Computed properties of KNaMgCdBi2 (Pmm2)

This crystal was derived from RbNaMg2Bi2 (P4mm) by replacing 50% of the Mg by Cd in an ordered pattern, then replacing Rb by K.

We optimised the atoms and lattice with plane-wave HSE06 in our DFT code, keeping the symmetry. We then ran r2SCAN+SOC (our DFT code) and SCAN+rVV10 (VASP) on the result. For comparison we relaxed it with the machine-learned potential MACE-MPA-0.

Computing times, on virtual CPUs of a shared AMD EPYC server
Method | k-points | One run
HSE06 (our DFT code) | 8×8×4 | 1.7 min on 6 CPUs
HSE06 (VASP) | 3×3×2 | not given
r2SCAN (our DFT code) | 8×8×4 | 2 min on 1 CPU
SCAN+rVV10 (VASP) | 8×8×4 | not given
r2SCAN+SOC (our DFT code) | 8×8×4 | 2.5 min on 2 CPUs
HSEsol (our DFT code) | 4×4×2 | 1.8 min on 1 CPU
MACE-MPA-0 | n/a | under 1 s on 1 CPU
One run is the wall time to compute the 6-atom cell from scratch, at fixed geometry with those k-points, plus any analysis of its bands, orbitals and charges, which differs between methods. Semilocal runs correct the energies, forces and stresses of HSE06 (VASP) for a coarse k-mesh, and a single run's time leaves them out.

SCAN+rVV10 is the meta-GGA SCAN with nonlocal correlation for dispersion forces. SCAN+rVV10 typically makes a semiconductor's gap 0.8 eV too narrow.

Orthorhombic, Pmm2 (No. 25), with a = 4.790 Å, b = 4.792 Å, c = 8.338 Å
Na 1d (1/2, 1/2, 0.685)
Cd 1b (0, 1/2, 0.362)
Mg 1c (1/2, 0, 0.362)
K 1a (0, 0, 0.007)
Bi 1a (0, 0, 0.584), 1d (1/2, 1/2, 0.146)

At 0 K, MACE-MPA-0 finds no imaginary vibration in a supercell of 48 atoms.

Property | Method and value
Band gap (eV) | HSE06 gives 0.18, r2SCAN+SOC gives 0.00, SCAN+rVV10 gives 0.00
Formation energy (eV/atom) | HSE06 gives −0.450, MACE-MPA-0 gives −0.364
Volume per atom (Å³) | HSE06 gives 31.90, MACE-MPA-0 gives 32.71
Bulk modulus (GPa) | MACE-MPA-0 gives 14

The HSE06 gap is so narrow that the bands may be crossed or inverted. Local-orbital LDA in the program CP2K disagrees on the volume per atom, giving 29.43 Å³.